Crystal record: Sc10FeSnGe6 (P-31m)

The starting structure is that of Hf10CuSn7 (P-31m), with Cu replaced by Fe, the Sn on one of its sites replaced by Ge, and Hf replaced by Sc.

VASP relaxed the atoms and the lattice in PBE, with PBE PAW potentials (Sc_sv, Fe_pv, Ge_d, Sn_d), a 520 eV cutoff, Gaussian smearing of 0.1 eV and 4×4×5 k-points along the computed cell's own vectors. The spins are collinear and spin–orbit coupling is left out, so no moment has an orbital part. An atom's moment is the part within a sphere round it, so the atoms' moments needn't add up to the cell's. In a test, such moments on V to Ni lay typically 0.2 to 0.4 μB from measured ordered moments.

Computing times, on virtual CPUs of a shared server
Method | k-points | Work | Runs | Total CPU time
PBE (VASP) | 4×4×5 | 1 cell of 18 atoms, relaxed | 3 | 90 min
A total includes any relaxation, mostly from another method's geometry, and further runs for band edges, spin states, other properties or references, whose cells and meshes can differ.

The PBE formation energy is against the pure elements, each relaxed by the same method, and has no fitted corrections. In a test on known compounds, such values lay typically 0.05 eV per atom from measured enthalpies, and over 0.18 in one case of ten. It doesn't show whether the crystal is stable against other compounds.

The crystal is trigonal (P-31m). Its 18-atom cell in extended XYZ format, in Å:
18
Lattice="8.2947 0 0 -4.1473 7.1834 0 0 0 5.9551" pbc="T T T"
Sc 0 4.789 2.978
Sc 4.147 2.394 2.978
Sc 4.147 2.394 0
Sc 0 4.789 0
Sc -2.997 5.19 1.605
Sc 1.151 1.993 1.605
Sc 5.993 0 1.605
Sc -1.151 1.993 4.35
Sc 2.997 5.19 4.35
Sc 2.301 0 4.35
Fe 0 0 2.978
Ge -1.59 2.755 1.493
Ge 2.557 4.429 1.493
Ge 3.181 0 1.493
Ge -2.557 4.429 4.462
Ge 1.59 2.755 4.462
Ge 5.114 0 4.462
Sn 0 0 0

Spin moments in μB, in the same order of atoms:
PBE: 0.05 0.05 −0.08 −0.08 −0.08 −0.08 −0.08 −0.08 −0.08 −0.08 2.09 0.02 0.02 0.02 0.02 0.02 0.02 −0.03

Net spin moment of the 18-atom cell: PBE gives 1.53 μB
Formation energy: PBE gives −0.632 eV/atom
Volume: PBE gives 19.71 Å³ per atom

In PBE the state given has parallel spins, and no gap or one of under 0.1 eV. Its spins started with sizes of 3 μB on Fe. The crystal was relaxed from a start with parallel spins. No other order was tried, so the true one is left open. The relaxation kept the symmetry of the atoms and their starting spins. Any distortions of under 0.02 Å were then averaged out.